Relaxed structures: V2Fe

Hydrostatic pressure was applied to V2Fe. The atoms and the lattice relaxed at each pressure.

V2Fe (P-3m1), relaxed in LDA (VASP):
{"group": "P-3m1", "cell": {"a": 4.015, "c": 4.904}, "sites": [["Fe", "2d", "1/3", "2/3", 0.6614], ["V", "1a", 0, 0, 0], ["V", "1b", 0, 0, 0.5], ["V", "2d", "1/3", "2/3", 0.166]]}

V2Fe (P-3m1), relaxed in r2SCAN-L (VASP):
{"group": "P-3m1", "cell": {"a": 4.091, "c": 4.989}, "sites": [["Fe", "2d", "1/3", "2/3", 0.6612], ["V", "1a", 0, 0, 0], ["V", "1b", 0, 0, 0.5], ["V", "2d", "1/3", "2/3", 0.1671]]}

V2Fe (P-3m1), relaxed in HISS (our DFT code):
{"group": "P-3m1", "cell": {"a": 4.049, "c": 4.939}, "sites": [["Fe", "2d", "1/3", "2/3", 0.6596], ["V", "1a", 0, 0, 0], ["V", "1b", 0, 0, 0.5], ["V", "2d", "1/3", "2/3", 0.1659]]}

V2Fe (P-3m1), relaxed in HSE06 (our DFT code):
{"group": "P-3m1", "cell": {"a": 4.056, "c": 4.955}, "sites": [["Fe", "2d", "1/3", "2/3", 0.6592], ["V", "1a", 0, 0, 0], ["V", "1b", 0, 0, 0.5], ["V", "2d", "1/3", "2/3", 0.1657]]}

V2Fe (P-3m1), at 2.5 GPa, relaxed in r2SCAN (our DFT code):
{"group": "P-3m1", "cell": {"a": 4.059, "c": 4.959}, "sites": [["Fe", "2d", "1/3", "2/3", 0.6604], ["V", "1a", 0, 0, 0], ["V", "1b", 0, 0, 0.5], ["V", "2d", "1/3", "2/3", 0.1663]]}

V2Fe (P-3m1), at 2.5 GPa, relaxed in PBEsol (our DFT code):
{"group": "P-3m1", "cell": {"a": 4.035, "c": 4.929}, "sites": [["Fe", "2d", "1/3", "2/3", 0.6614], ["V", "1a", 0, 0, 0], ["V", "1b", 0, 0, 0.5], ["V", "2d", "1/3", "2/3", 0.166]]}

V2Fe (P-3m1), at 2.5 GPa, relaxed in LDA (VASP):
{"group": "P-3m1", "cell": {"a": 4.003, "c": 4.888}, "sites": [["Fe", "2d", "1/3", "2/3", 0.6614], ["V", "1a", 0, 0, 0], ["V", "1b", 0, 0, 0.5], ["V", "2d", "1/3", "2/3", 0.1659]]}

V2Fe (P-3m1), at 2.5 GPa, relaxed in r2SCAN-L (VASP):
{"group": "P-3m1", "cell": {"a": 4.076, "c": 4.971}, "sites": [["Fe", "2d", "1/3", "2/3", 0.6612], ["V", "1a", 0, 0, 0], ["V", "1b", 0, 0, 0.5], ["V", "2d", "1/3", "2/3", 0.167]]}

V2Fe (P-3m1), at 2.5 GPa, relaxed in HISS (our DFT code):
{"group": "P-3m1", "cell": {"a": 4.035, "c": 4.924}, "sites": [["Fe", "2d", "1/3", "2/3", 0.6597], ["V", "1a", 0, 0, 0], ["V", "1b", 0, 0, 0.5], ["V", "2d", "1/3", "2/3", 0.1659]]}

V2Fe (P-3m1), at 2.5 GPa, relaxed in HSE06 (our DFT code):
{"group": "P-3m1", "cell": {"a": 4.042, "c": 4.939}, "sites": [["Fe", "2d", "1/3", "2/3", 0.6593], ["V", "1a", 0, 0, 0], ["V", "1b", 0, 0, 0.5], ["V", "2d", "1/3", "2/3", 0.1657]]}

V2Fe (P-3m1), at 5 GPa, relaxed in r2SCAN (our DFT code):
{"group": "P-3m1", "cell": {"a": 4.046, "c": 4.943}, "sites": [["Fe", "2d", "1/3", "2/3", 0.6604], ["V", "1a", 0, 0, 0], ["V", "1b", 0, 0, 0.5], ["V", "2d", "1/3", "2/3", 0.1662]]}

V2Fe (P-3m1), at 5 GPa, relaxed in PBEsol (our DFT code):
{"group": "P-3m1", "cell": {"a": 4.022, "c": 4.914}, "sites": [["Fe", "2d", "1/3", "2/3", 0.6614], ["V", "1a", 0, 0, 0], ["V", "1b", 0, 0, 0.5], ["V", "2d", "1/3", "2/3", 0.1659]]}

V2Fe (P-3m1), at 5 GPa, relaxed in LDA (VASP):
{"group": "P-3m1", "cell": {"a": 3.991, "c": 4.873}, "sites": [["Fe", "2d", "1/3", "2/3", 0.6614], ["V", "1a", 0, 0, 0], ["V", "1b", 0, 0, 0.5], ["V", "2d", "1/3", "2/3", 0.1658]]}

V2Fe (P-3m1), at 5 GPa, relaxed in r2SCAN-L (VASP):
{"group": "P-3m1", "cell": {"a": 4.061, "c": 4.955}, "sites": [["Fe", "2d", "1/3", "2/3", 0.6612], ["V", "1a", 0, 0, 0], ["V", "1b", 0, 0, 0.5], ["V", "2d", "1/3", "2/3", 0.167]]}

V2Fe (P-3m1), at 5 GPa, relaxed in HISS (our DFT code):
{"group": "P-3m1", "cell": {"a": 4.023, "c": 4.909}, "sites": [["Fe", "2d", "1/3", "2/3", 0.6597], ["V", "1a", 0, 0, 0], ["V", "1b", 0, 0, 0.5], ["V", "2d", "1/3", "2/3", 0.1658]]}

V2Fe (P-3m1), at 5 GPa, relaxed in HSE06 (our DFT code):
{"group": "P-3m1", "cell": {"a": 4.03, "c": 4.923}, "sites": [["Fe", "2d", "1/3", "2/3", 0.6593], ["V", "1a", 0, 0, 0], ["V", "1b", 0, 0, 0.5], ["V", "2d", "1/3", "2/3", 0.1657]]}

V2Fe (P-3m1), at 7.5 GPa, relaxed in r2SCAN (our DFT code):
{"group": "P-3m1", "cell": {"a": 4.033, "c": 4.927}, "sites": [["Fe", "2d", "1/3", "2/3", 0.6604], ["V", "1a", 0, 0, 0], ["V", "1b", 0, 0, 0.5], ["V", "2d", "1/3", "2/3", 0.1661]]}

V2Fe (P-3m1), at 7.5 GPa, relaxed in PBEsol (our DFT code):
{"group": "P-3m1", "cell": {"a": 4.01, "c": 4.898}, "sites": [["Fe", "2d", "1/3", "2/3", 0.6614], ["V", "1a", 0, 0, 0], ["V", "1b", 0, 0, 0.5], ["V", "2d", "1/3", "2/3", 0.1658]]}

V2Fe (P-3m1), at 7.5 GPa, relaxed in LDA (VASP):
{"group": "P-3m1", "cell": {"a": 3.979, "c": 4.859}, "sites": [["Fe", "2d", "1/3", "2/3", 0.6613], ["V", "1a", 0, 0, 0], ["V", "1b", 0, 0, 0.5], ["V", "2d", "1/3", "2/3", 0.1657]]}

V2Fe (P-3m1), at 7.5 GPa, relaxed in r2SCAN-L (VASP):
{"group": "P-3m1", "cell": {"a": 4.048, "c": 4.94}, "sites": [["Fe", "2d", "1/3", "2/3", 0.6612], ["V", "1a", 0, 0, 0], ["V", "1b", 0, 0, 0.5], ["V", "2d", "1/3", "2/3", 0.1669]]}

V2Fe (P-3m1), at 7.5 GPa, relaxed in HISS (our DFT code):
{"group": "P-3m1", "cell": {"a": 4.011, "c": 4.894}, "sites": [["Fe", "2d", "1/3", "2/3", 0.6596], ["V", "1a", 0, 0, 0], ["V", "1b", 0, 0, 0.5], ["V", "2d", "1/3", "2/3", 0.1657]]}

V2Fe (P-3m1), at 7.5 GPa, relaxed in HSE06 (our DFT code):
{"group": "P-3m1", "cell": {"a": 4.018, "c": 4.908}, "sites": [["Fe", "2d", "1/3", "2/3", 0.6593], ["V", "1a", 0, 0, 0], ["V", "1b", 0, 0, 0.5], ["V", "2d", "1/3", "2/3", 0.1656]]}
